Crystal record: ScLiAlSn (Pmmm)

ScLiAlSn was built from ScAgAlSn (Pmmm) by replacing Ag by Li.

Structure relaxed by r2SCAN in our DFT code. Relaxed separately: the hybrid HSE06 (our DFT code), PBEsol (our DFT code) and the machine-learned potential SevenNet-l3i5.

Computing times, on virtual CPUs of a shared AMD EPYC server
Method | k-points | One run
r2SCAN (our DFT code) | 9×8×8 | 35 s on 1 CPU
r2SCAN (VASP) | 9×8×8 | not given
PBEsol (our DFT code) | 9×8×8 | 22 s on 1 CPU
revTPSS (VASP) | 9×8×8 | not given
OFR2 (VASP) | 9×8×8 | not given
HSE06 (our DFT code) | 7×7×7 | 38 s on 2 CPUs
HSE12s (our DFT code) | 7×7×7 | 32 s on 2 CPUs
SevenNet-l3i5 | n/a | under 1 s on 1 CPU
One run is the wall time to compute the 4-atom cell from scratch, at fixed geometry with those k-points, plus any analysis of its bands, orbitals and charges, which differs between methods.

The Fermi velocity is from interpolated bands, which at times puts it 10 to 20% too low. HSE06 tends to make a metal's bands too wide and its moments too large, so a GGA is often nearer to measurement. The density of states is a broadened average over interpolated bands, and can be 20% or more from the value at the Fermi level itself.

data_ScLiAlSn
_symmetry_space_group_name_H-M 'Pmmm'
_symmetry_Int_Tables_number 47
_cell_length_a 4.226
_cell_length_b 4.242
_cell_length_c 4.252
_cell_angle_alpha 90
_cell_angle_beta 90
_cell_angle_gamma 90
loop_
_atom_site_label
_atom_site_fract_x
_atom_site_fract_y
_atom_site_fract_z
Al1 0.5 0.5 0
Sc1 0 0 0
Li1 0 0.5 0.5
Sn1 0.5 0 0.5

At 0 K, PBEsol finds no imaginary vibration at the zone centre.

Formation energy (eV/atom): r2SCAN gives −0.484, HSE06 gives −0.497, PBEsol gives −0.492, SevenNet-l3i5 gives −0.437
Volume per atom (Å³): r2SCAN gives 19.05, HSE06 gives 19.01, PBEsol gives 18.61, SevenNet-l3i5 gives 19.60
Bulk modulus (GPa): r2SCAN gives 66, HSE06 gives 66, PBEsol gives 66, SevenNet-l3i5 gives 58
Density of states at E_F (states/eV per atom): r2SCAN gives 0.27, HSE06 gives 0.22, PBEsol gives 0.31
Shear modulus (GPa): r2SCAN gives 54, HSE06 gives 55, PBEsol gives 53, SevenNet-l3i5 gives 30
Debye temperature from elasticity (K): r2SCAN gives 434, HSE06 gives 438, PBEsol gives 430, SevenNet-l3i5 gives 332
Highest phonon at Γ (cm⁻¹): HSE06 gives 367, PBEsol gives 369, SevenNet-l3i5 gives 335
Mean Fermi velocity (10⁵ m/s): r2SCAN gives 7.1, HSE06 gives 8.2, PBEsol gives 6.5

It has no band gap in r2SCAN. It has none in HSE06 or HSE12s either.